Relaxed structures: Ca2PdNiZn

Biaxial strain was applied to Ca2PdNiZn in the (001) plane. Positive strain is tensile. Indices refer to the conventional cell of the ordered crystal (Imm2). The atoms and the rest of the lattice relaxed, so that the only stress is the imposed one.

Ca2PdNiZn (Imm2), relaxed in PBEsol (our DFT code):
{"group": "Imm2", "cell": {"a": 4.162, "b": 8.662, "c": 5.431}, "sites": [["Ca", "4d", 0, 0.3012, 0.9989], ["Ni", "2a", 0, 0, 0.7494], ["Pd", "2a", 0, 0, 0.2651], ["Zn", "2b", 0, 0.5, 0.4839]]}

Ca2PdNiZn (Imm2), relaxed in vdW-DF3-opt1 (Quantum ESPRESSO):
{"group": "Imm2", "cell": {"a": 4.16, "b": 8.575, "c": 5.458}, "sites": [["Ca", "4d", 0, 0.3004, 0.999], ["Ni", "2a", 0, 0, 0.7485], ["Pd", "2a", 0, 0, 0.2673], ["Zn", "2b", 0, 0.5, 0.4824]]}

Ca2PdNiZn (Imm2), relaxed in LDA (VASP):
{"group": "Imm2", "cell": {"a": 4.116, "b": 8.51, "c": 5.363}, "sites": [["Ca", "4d", 0, 0.3008, 0.9988], ["Ni", "2a", 0, 0, 0.7494], ["Pd", "2a", 0, 0, 0.2658], ["Zn", "2b", 0, 0.5, 0.4835]]}

Ca2PdNiZn (Imm2), relaxed in r2SCAN+rVV10 (our DFT code):
{"group": "Imm2", "cell": {"a": 4.166, "b": 8.688, "c": 5.471}, "sites": [["Ca", "4d", 0, 0.3013, 0.9986], ["Ni", "2a", 0, 0, 0.7515], ["Pd", "2a", 0, 0, 0.2648], ["Zn", "2b", 0, 0.5, 0.4826]]}

Ca2PdNiZn (Imm2), relaxed in HSE06 (our DFT code):
{"group": "Imm2", "cell": {"a": 4.181, "b": 8.766, "c": 5.626}, "sites": [["Ca", "4d", 0, 0.3013, 0.9997], ["Ni", "2a", 0, 0, 0.75], ["Pd", "2a", 0, 0, 0.2628], ["Zn", "2b", 0, 0.5, 0.484]]}

Ca2PdNiZn (Imm2), relaxed in HSE12s (our DFT code):
{"group": "Imm2", "cell": {"a": 4.174, "b": 8.776, "c": 5.662}, "sites": [["Ca", "4d", 0, 0.3014, 0.9999], ["Ni", "2a", 0, 0, 0.7505], ["Pd", "2a", 0, 0, 0.2617], ["Zn", "2b", 0, 0.5, 0.4842]]}

Ca2PdNiZn (Imm2), -1.5% biaxial strain in the (001) plane, relaxed in r2SCAN (our DFT code):
{"group": "Imm2", "cell": {"a": 4.12, "b": 8.61, "c": 5.574}, "sites": [["Ca", "4d", 0, 0.3005, 0.9997], ["Ni", "2a", 0, 0, 0.7493], ["Pd", "2a", 0, 0, 0.2655], ["Zn", "2b", 0, 0.5, 0.482]]}

Ca2PdNiZn (Imm2), -1.5% biaxial strain in the (001) plane, relaxed in PBEsol (our DFT code):
{"group": "Imm2", "cell": {"a": 4.099, "b": 8.533, "c": 5.509}, "sites": [["Ca", "4d", 0, 0.2998, 0.9999], ["Ni", "2a", 0, 0, 0.7464], ["Pd", "2a", 0, 0, 0.2666], ["Zn", "2b", 0, 0.5, 0.4834]]}

Ca2PdNiZn (Imm2), -1.5% biaxial strain in the (001) plane, relaxed in r2SCAN+rVV10 (our DFT code):
{"group": "Imm2", "cell": {"a": 4.103, "b": 8.558, "c": 5.55}, "sites": [["Ca", "4d", 0, 0.3001, 0.9996], ["Ni", "2a", 0, 0, 0.7487], ["Pd", "2a", 0, 0, 0.266], ["Zn", "2b", 0, 0.5, 0.4822]]}

Ca2PdNiZn (Imm2), -1.5% biaxial strain in the (001) plane, relaxed in HSE06 (our DFT code):
{"group": "Imm2", "cell": {"a": 4.12, "b": 8.636, "c": 5.702}, "sites": [["Ca", "4d", 0, 0.3003, 0.0006], ["Ni", "2a", 0, 0, 0.7476], ["Pd", "2a", 0, 0, 0.2639], ["Zn", "2b", 0, 0.5, 0.4835]]}

Ca2PdNiZn (Imm2), -1.5% biaxial strain in the (001) plane, relaxed in HSE12s (our DFT code):
{"group": "Imm2", "cell": {"a": 4.111, "b": 8.644, "c": 5.741}, "sites": [["Ca", "4d", 0, 0.3004, 0.0008], ["Ni", "2a", 0, 0, 0.748], ["Pd", "2a", 0, 0, 0.2628], ["Zn", "2b", 0, 0.5, 0.4838]]}

Ca2PdNiZn (Imm2), +1.5% biaxial strain in the (001) plane, relaxed in r2SCAN (our DFT code):
{"group": "Imm2", "cell": {"a": 4.245, "b": 8.872, "c": 5.422}, "sites": [["Ca", "4d", 0, 0.3031, 0.9978], ["Ni", "2a", 0, 0, 0.7548], ["Pd", "2a", 0, 0, 0.2629], ["Zn", "2b", 0, 0.5, 0.4829]]}

Ca2PdNiZn (Imm2), +1.5% biaxial strain in the (001) plane, relaxed in PBEsol (our DFT code):
{"group": "Imm2", "cell": {"a": 4.224, "b": 8.792, "c": 5.363}, "sites": [["Ca", "4d", 0, 0.3025, 0.9981], ["Ni", "2a", 0, 0, 0.7521], ["Pd", "2a", 0, 0, 0.2636], ["Zn", "2b", 0, 0.5, 0.4843]]}

Ca2PdNiZn (Imm2), +1.5% biaxial strain in the (001) plane, relaxed in r2SCAN+rVV10 (our DFT code):
{"group": "Imm2", "cell": {"a": 4.228, "b": 8.819, "c": 5.398}, "sites": [["Ca", "4d", 0, 0.3026, 0.9977], ["Ni", "2a", 0, 0, 0.7542], ["Pd", "2a", 0, 0, 0.2636], ["Zn", "2b", 0, 0.5, 0.483]]}

Ca2PdNiZn (Imm2), +1.5% biaxial strain in the (001) plane, relaxed in HSE06 (our DFT code):
{"group": "Imm2", "cell": {"a": 4.245, "b": 8.899, "c": 5.549}, "sites": [["Ca", "4d", 0, 0.3024, 0.9989], ["Ni", "2a", 0, 0, 0.7524], ["Pd", "2a", 0, 0, 0.2617], ["Zn", "2b", 0, 0.5, 0.4844]]}

Ca2PdNiZn (Imm2), +1.5% biaxial strain in the (001) plane, relaxed in HSE12s (our DFT code):
{"group": "Imm2", "cell": {"a": 4.236, "b": 8.907, "c": 5.587}, "sites": [["Ca", "4d", 0, 0.3023, 0.999], ["Ni", "2a", 0, 0, 0.7529], ["Pd", "2a", 0, 0, 0.2607], ["Zn", "2b", 0, 0.5, 0.4846]]}

Ca2PdNiZn (Imm2), +3% biaxial strain in the (001) plane, relaxed in r2SCAN (our DFT code):
{"group": "Imm2", "cell": {"a": 4.308, "b": 9.003, "c": 5.357}, "sites": [["Ca", "4d", 0, 0.3045, 0.997], ["Ni", "2a", 0, 0, 0.7571], ["Pd", "2a", 0, 0, 0.2618], ["Zn", "2b", 0, 0.5, 0.4834]]}

Ca2PdNiZn (Imm2), +3% biaxial strain in the (001) plane, relaxed in PBEsol (our DFT code):
{"group": "Imm2", "cell": {"a": 4.286, "b": 8.922, "c": 5.301}, "sites": [["Ca", "4d", 0, 0.3038, 0.9974], ["Ni", "2a", 0, 0, 0.7545], ["Pd", "2a", 0, 0, 0.2622], ["Zn", "2b", 0, 0.5, 0.4847]]}

Ca2PdNiZn (Imm2), +3% biaxial strain in the (001) plane, relaxed in vdW-DF3-opt1 (Quantum ESPRESSO):
{"group": "Imm2", "cell": {"a": 4.285, "b": 8.833, "c": 5.322}, "sites": [["Ca", "4d", 0, 0.3029, 0.9972], ["Ni", "2a", 0, 0, 0.7541], ["Pd", "2a", 0, 0, 0.2645], ["Zn", "2b", 0, 0.5, 0.4832]]}

Ca2PdNiZn (Imm2), +3% biaxial strain in the (001) plane, relaxed in LDA (VASP):
{"group": "Imm2", "cell": {"a": 4.239, "b": 8.765, "c": 5.229}, "sites": [["Ca", "4d", 0, 0.3032, 0.9971], ["Ni", "2a", 0, 0, 0.7545], ["Pd", "2a", 0, 0, 0.2632], ["Zn", "2b", 0, 0.5, 0.4843]]}

Ca2PdNiZn (Imm2), +3% biaxial strain in the (001) plane, relaxed in r2SCAN+rVV10 (our DFT code):
{"group": "Imm2", "cell": {"a": 4.291, "b": 8.949, "c": 5.332}, "sites": [["Ca", "4d", 0, 0.3038, 0.9969], ["Ni", "2a", 0, 0, 0.7565], ["Pd", "2a", 0, 0, 0.2625], ["Zn", "2b", 0, 0.5, 0.4835]]}

Ca2PdNiZn (Imm2), +3% biaxial strain in the (001) plane, relaxed in HSE06 (our DFT code):
{"group": "Imm2", "cell": {"a": 4.308, "b": 9.03, "c": 5.48}, "sites": [["Ca", "4d", 0, 0.3035, 0.9981], ["Ni", "2a", 0, 0, 0.7545], ["Pd", "2a", 0, 0, 0.2607], ["Zn", "2b", 0, 0.5, 0.4848]]}

Ca2PdNiZn (Imm2), +3% biaxial strain in the (001) plane, relaxed in HSE12s (our DFT code):
{"group": "Imm2", "cell": {"a": 4.299, "b": 9.039, "c": 5.52}, "sites": [["Ca", "4d", 0, 0.3033, 0.9982], ["Ni", "2a", 0, 0, 0.755], ["Pd", "2a", 0, 0, 0.2596], ["Zn", "2b", 0, 0.5, 0.4851]]}

Ca2PdNiZn (Imm2), +3% biaxial strain in the (001) plane, other dimensions held, relaxed in r2SCAN (our DFT code):
{"group": "Imm2", "cell": {"a": 4.308, "b": 9.003, "c": 5.494}, "sites": [["Ca", "4d", 0, 0.3046, 0.9978], ["Ni", "2a", 0, 0, 0.7577], ["Pd", "2a", 0, 0, 0.2599], ["Zn", "2b", 0, 0.5, 0.483]]}

Ca2PdNiZn (Imm2), +3% biaxial strain in the (001) plane, other dimensions held, relaxed in PBEsol (our DFT code):
{"group": "Imm2", "cell": {"a": 4.286, "b": 8.922, "c": 5.432}, "sites": [["Ca", "4d", 0, 0.3038, 0.9981], ["Ni", "2a", 0, 0, 0.7541], ["Pd", "2a", 0, 0, 0.2613], ["Zn", "2b", 0, 0.5, 0.4846]]}

Ca2PdNiZn (Imm2), +3% biaxial strain in the (001) plane, other dimensions held, relaxed in r2SCAN+rVV10 (our DFT code):
{"group": "Imm2", "cell": {"a": 4.291, "b": 8.949, "c": 5.471}, "sites": [["Ca", "4d", 0, 0.304, 0.9977], ["Ni", "2a", 0, 0, 0.7567], ["Pd", "2a", 0, 0, 0.2609], ["Zn", "2b", 0, 0.5, 0.4832]]}

Ca2PdNiZn (Imm2), +3% biaxial strain in the (001) plane, other dimensions held, relaxed in HSE06 (our DFT code):
{"group": "Imm2", "cell": {"a": 4.308, "b": 9.03, "c": 5.625}, "sites": [["Ca", "4d", 0, 0.3036, 0.9988], ["Ni", "2a", 0, 0, 0.7549], ["Pd", "2a", 0, 0, 0.259], ["Zn", "2b", 0, 0.5, 0.4847]]}

Ca2PdNiZn (Imm2), +3% biaxial strain in the (001) plane, other dimensions held, relaxed in HSE12s (our DFT code):
{"group": "Imm2", "cell": {"a": 4.299, "b": 9.039, "c": 5.662}, "sites": [["Ca", "4d", 0, 0.3035, 0.9989], ["Ni", "2a", 0, 0, 0.7556], ["Pd", "2a", 0, 0, 0.2577], ["Zn", "2b", 0, 0.5, 0.485]]}
